LiSbCr2O6 (Cmm2)

The starting structure is that of NaBiTi2O6 (Cmm2), with Ti replaced by Cr, Bi replaced by Sb, and Na replaced by Li.

Method
VASP relaxed the atoms and the lattice in PBE+U, with PBE PAW potentials (Li_sv, O, Cr_pv, Sb), a 520 eV cutoff, Gaussian smearing of 0.05 eV, U = 3.7 eV on Cr d and 4×4×5 k-points along the computed cell's own vectors. r2SCAN was run once at that geometry, with no U, from the same starting spins. Its potential for Cr has the 3p shell in the core. The spins are collinear and spin–orbit coupling is left out, so no moment has an orbital part. An atom's moment is the part within a sphere round it, so the atoms' moments needn't add up to the cell's. In a test, such moments on V to Ni lay typically 0.2 to 0.4 μB from measured ordered moments. In a test, a search of spin orders like the one below ended with antiparallel spins for three in four known antiferromagnets, and with parallel ones for seven in eight ferromagnets.

Computing times, on virtual CPUs of a shared Intel Xeon server
Method | k-points | Work | Runs | Total CPU time
PBE+U (VASP) | 4×4×5 | 1 cell of 10 atoms, relaxed | 7 | 61 min
r2SCAN (VASP) | 4×4×5 | 1 cell of 10 atoms, fixed geometry | 1 | 4.8 min
A total includes any relaxation, mostly from another method's geometry, and further runs for band edges, spin states, other properties or references, whose cells and meshes can differ.

A machine-learned potential finds that the relaxed structure, once disturbed, distorts and gains about 7 meV per atom or more. The PBE+U formation energy is against the pure elements, each relaxed by the same method but with no U on Cr. It includes the fitted corrections of Wang et al. (2021) that the Materials Project uses: −0.687 eV for each O and −1.999 eV for each Cr. In a test on known compounds, such values lay typically 0.05 eV per atom from measured enthalpies, and over 0.18 in one case of ten. It doesn't show whether the crystal is stable against other compounds.

Structure
The crystal is orthorhombic (Cmm2). Its 10-atom cell in fractional coordinates:
a, b, c = 5.281, 5.281, 4.525 Å; α, β, γ = 90°, 90°, 94.16°
Li 0 0 0.2654
O 0 0.5 0.6015
O 0.5 0 0.6015
O 0.7323 0.7323 0.0757
O 0.2677 0.2677 0.0757
O 0.2457 0.7543 0.1242
O 0.7543 0.2457 0.1242
Cr 0 0.5 0.9753
Cr 0.5 0 0.9753
Sb 0.5 0.5 0.3611

Spin moments in μB, in the same order of atoms:
PBE+U: 0.00 −0.14 −0.14 −0.02 −0.02 −0.06 −0.06 2.16 2.16 0.03
r2SCAN: 0.00 −0.13 −0.13 −0.02 −0.02 −0.05 −0.05 2.11 2.11 0.03

Results
Property | Method and value
Net spin moment of the 10-atom cell | PBE+U gives 4.00 μB, r2SCAN gives 4.00 μB
Formation energy | PBE+U gives −1.895 eV/atom
Volume | PBE+U gives 12.59 Å³ per atom

In PBE+U the state given has parallel spins, and a gap at the computed k-points. Its spins started with sizes of 4 μB on Cr. The crystal was first relaxed from a start with parallel spins, and two other patterns of signs were then tried at that geometry. The first state is the one given. The nearest other had antiparallel spins that cancel, and lay 3 meV per atom of Cr above it. So small a difference leaves the true order open. The relaxation kept the symmetry of the atoms and their starting spins. Any distortions of under 0.02 Å were then averaged out.